Relaxed structures: HfTi3N4

In HfTi3N4, every Ti atom was replaced by V, Zr, Nb or In. Each began in the structure of HfTi3N4, and the atoms and the lattice relaxed within its symmetry.

HfV3N4 (Pm-3m), unstable to distortion according to a learned potential, relaxed in PBEsol:
{"group": "Pm-3m", "cell": {"a": 4.212}, "sites": [["Hf", "1b", 0.5, 0.5, 0.5], ["N", "1a", 0, 0, 0], ["N", "3c", 0, 0.5, 0.5], ["V", "3d", 0, 0, 0.5]]}

HfIn3N4 (Pm-3m), held on the lattice of HfTi3N4, relaxed in PBEsol:
{"group": "Pm-3m", "cell": {"a": 4.298}, "sites": [["Hf", "1b", 0.5, 0.5, 0.5], ["In", "3d", 0, 0, 0.5], ["N", "1a", 0, 0, 0], ["N", "3c", 0, 0.5, 0.5]]}
